Relaxed structures: MoB

A uniaxial stress strained MoB along [001]. Positive strain is tensile. The atoms and the rest of the lattice relaxed, so that the only stress is the imposed one.

MoB (I41/amd), relaxed in r2SCAN+D3(BJ) (our DFT code):
{"group": "I4_1/amd", "origin": 2, "cell": {"a": 3.103, "c": 16.902}, "sites": [["B", "8e", 0, 0.25, 0.2197], ["Mo", "8e", 0, 0.25, 0.072]]}

MoB (I41/amd), relaxed in mBEEF (VASP):
{"group": "I4_1/amd", "origin": 2, "cell": {"a": 3.101, "c": 16.887}, "sites": [["B", "8e", 0, 0.25, 0.2203], ["Mo", "8e", 0, 0.25, 0.0723]]}

MoB (I41/amd), relaxed in HSE06 (our DFT code):
{"group": "I4_1/amd", "origin": 2, "cell": {"a": 3.101, "c": 16.873}, "sites": [["B", "8e", 0, 0.25, 0.2194], ["Mo", "8e", 0, 0.25, 0.0718]]}

MoB (I41/amd), -1.5% uniaxial strain along [001], relaxed in r2SCAN (our DFT code):
{"group": "I4_1/amd", "origin": 2, "cell": {"a": 3.127, "c": 16.714}, "sites": [["B", "8e", 0, 0.25, 0.2195], ["Mo", "8e", 0, 0.25, 0.072]]}

MoB (I41/amd), -1.5% uniaxial strain along [001], relaxed in PBEsol (our DFT code):
{"group": "I4_1/amd", "origin": 2, "cell": {"a": 3.114, "c": 16.636}, "sites": [["B", "8e", 0, 0.25, 0.2193], ["Mo", "8e", 0, 0.25, 0.072]]}

MoB (I41/amd), -1.5% uniaxial strain along [001], relaxed in mBEEF (VASP):
{"group": "I4_1/amd", "origin": 2, "cell": {"a": 3.112, "c": 16.636}, "sites": [["B", "8e", 0, 0.25, 0.2201], ["Mo", "8e", 0, 0.25, 0.0723]]}

MoB (I41/amd), -1.5% uniaxial strain along [001], relaxed in HSE06 (our DFT code):
{"group": "I4_1/amd", "origin": 2, "cell": {"a": 3.113, "c": 16.618}, "sites": [["B", "8e", 0, 0.25, 0.2191], ["Mo", "8e", 0, 0.25, 0.0719]]}

MoB (I41/amd), -3% uniaxial strain along [001], relaxed in r2SCAN (our DFT code):
{"group": "I4_1/amd", "origin": 2, "cell": {"a": 3.14, "c": 16.459}, "sites": [["B", "8e", 0, 0.25, 0.2193], ["Mo", "8e", 0, 0.25, 0.0721]]}

MoB (I41/amd), -3% uniaxial strain along [001], relaxed in PBEsol (our DFT code):
{"group": "I4_1/amd", "origin": 2, "cell": {"a": 3.127, "c": 16.382}, "sites": [["B", "8e", 0, 0.25, 0.2191], ["Mo", "8e", 0, 0.25, 0.0721]]}

MoB (I41/amd), -3% uniaxial strain along [001], relaxed in mBEEF (VASP):
{"group": "I4_1/amd", "origin": 2, "cell": {"a": 3.125, "c": 16.383}, "sites": [["B", "8e", 0, 0.25, 0.2198], ["Mo", "8e", 0, 0.25, 0.0724]]}

MoB (I41/amd), -3% uniaxial strain along [001], relaxed in HSE06 (our DFT code):
{"group": "I4_1/amd", "origin": 2, "cell": {"a": 3.126, "c": 16.365}, "sites": [["B", "8e", 0, 0.25, 0.2189], ["Mo", "8e", 0, 0.25, 0.072]]}

MoB (I41/amd), -4.5% uniaxial strain along [001], relaxed in r2SCAN (our DFT code):
{"group": "I4_1/amd", "origin": 2, "cell": {"a": 3.153, "c": 16.204}, "sites": [["B", "8e", 0, 0.25, 0.2191], ["Mo", "8e", 0, 0.25, 0.0721]]}

MoB (I41/amd), -4.5% uniaxial strain along [001], relaxed in PBEsol (our DFT code):
{"group": "I4_1/amd", "origin": 2, "cell": {"a": 3.141, "c": 16.129}, "sites": [["B", "8e", 0, 0.25, 0.2189], ["Mo", "8e", 0, 0.25, 0.0721]]}

MoB (I41/amd), -4.5% uniaxial strain along [001], relaxed in r2SCAN+D3(BJ) (our DFT code):
{"group": "I4_1/amd", "origin": 2, "cell": {"a": 3.141, "c": 16.145}, "sites": [["B", "8e", 0, 0.25, 0.2191], ["Mo", "8e", 0, 0.25, 0.0721]]}

MoB (I41/amd), -4.5% uniaxial strain along [001], relaxed in mBEEF (VASP):
{"group": "I4_1/amd", "origin": 2, "cell": {"a": 3.138, "c": 16.129}, "sites": [["B", "8e", 0, 0.25, 0.2195], ["Mo", "8e", 0, 0.25, 0.0724]]}

MoB (I41/amd), -4.5% uniaxial strain along [001], relaxed in HSE06 (our DFT code):
{"group": "I4_1/amd", "origin": 2, "cell": {"a": 3.139, "c": 16.112}, "sites": [["B", "8e", 0, 0.25, 0.2188], ["Mo", "8e", 0, 0.25, 0.0721]]}

MoB (I41/amd), -4.5% uniaxial strain along [001], other dimensions held, relaxed in r2SCAN (our DFT code):
{"group": "I4_1/amd", "origin": 2, "cell": {"a": 3.115, "c": 16.204}, "sites": [["B", "8e", 0, 0.25, 0.2192], ["Mo", "8e", 0, 0.25, 0.0722]]}

MoB (I41/amd), -4.5% uniaxial strain along [001], other dimensions held, relaxed in PBEsol (our DFT code):
{"group": "I4_1/amd", "origin": 2, "cell": {"a": 3.102, "c": 16.129}, "sites": [["B", "8e", 0, 0.25, 0.219], ["Mo", "8e", 0, 0.25, 0.0722]]}

MoB (I41/amd), -4.5% uniaxial strain along [001], other dimensions held, relaxed in mBEEF (VASP):
{"group": "I4_1/amd", "origin": 2, "cell": {"a": 3.1, "c": 16.129}, "sites": [["B", "8e", 0, 0.25, 0.2196], ["Mo", "8e", 0, 0.25, 0.0725]]}

MoB (I41/amd), -4.5% uniaxial strain along [001], other dimensions held, relaxed in HSE06 (our DFT code):
{"group": "I4_1/amd", "origin": 2, "cell": {"a": 3.101, "c": 16.112}, "sites": [["B", "8e", 0, 0.25, 0.2189], ["Mo", "8e", 0, 0.25, 0.0722]]}
